Relaxed structures: Sn3HfF10

Hydrostatic pressure was applied to Sn3HfF10. The atoms and the lattice relaxed at each pressure.

Sn3HfF10 (Pmmm), at 3 GPa, relaxed in PBE (VASP):
{"group": "Pmmm", "cell": {"a": 3.738, "b": 6.749, "c": 7.499}, "sites": [["F", "1e", 0, 0.5, 0], ["F", "1g", 0, 0.5, 0.5], ["F", "2o", 0.5, 0.1683, 0], ["F", "2p", 0.5, 0.2344, 0.5], ["F", "4u", 0, 0.1864, 0.2181], ["Hf", "1a", 0, 0, 0], ["Sn", "1c", 0, 0, 0.5], ["Sn", "2t", 0.5, 0.5, 0.2611]]}

Sn3HfF10 (Pmmm), at 6 GPa, relaxed in PBE (VASP):
{"group": "Pmmm", "cell": {"a": 3.707, "b": 6.646, "c": 7.445}, "sites": [["F", "1e", 0, 0.5, 0], ["F", "1g", 0, 0.5, 0.5], ["F", "2o", 0.5, 0.1707, 0], ["F", "2p", 0.5, 0.2343, 0.5], ["F", "4u", 0, 0.1888, 0.2191], ["Hf", "1a", 0, 0, 0], ["Sn", "1c", 0, 0, 0.5], ["Sn", "2t", 0.5, 0.5, 0.2602]]}

Sn3HfF10 (Pmmm), at 9 GPa, relaxed in PBE (VASP):
{"group": "Pmmm", "cell": {"a": 3.679, "b": 6.559, "c": 7.396}, "sites": [["F", "1e", 0, 0.5, 0], ["F", "1g", 0, 0.5, 0.5], ["F", "2o", 0.5, 0.1728, 0], ["F", "2p", 0.5, 0.2344, 0.5], ["F", "4u", 0, 0.1908, 0.2201], ["Hf", "1a", 0, 0, 0], ["Sn", "1c", 0, 0, 0.5], ["Sn", "2t", 0.5, 0.5, 0.2594]]}

Sn3HfF10 (Pmmm), at 12 GPa, relaxed in PBE (VASP):
{"group": "Pmmm", "cell": {"a": 3.655, "b": 6.484, "c": 7.351}, "sites": [["F", "1e", 0, 0.5, 0], ["F", "1g", 0, 0.5, 0.5], ["F", "2o", 0.5, 0.1746, 0], ["F", "2p", 0.5, 0.2346, 0.5], ["F", "4u", 0, 0.1925, 0.2209], ["Hf", "1a", 0, 0, 0], ["Sn", "1c", 0, 0, 0.5], ["Sn", "2t", 0.5, 0.5, 0.2588]]}
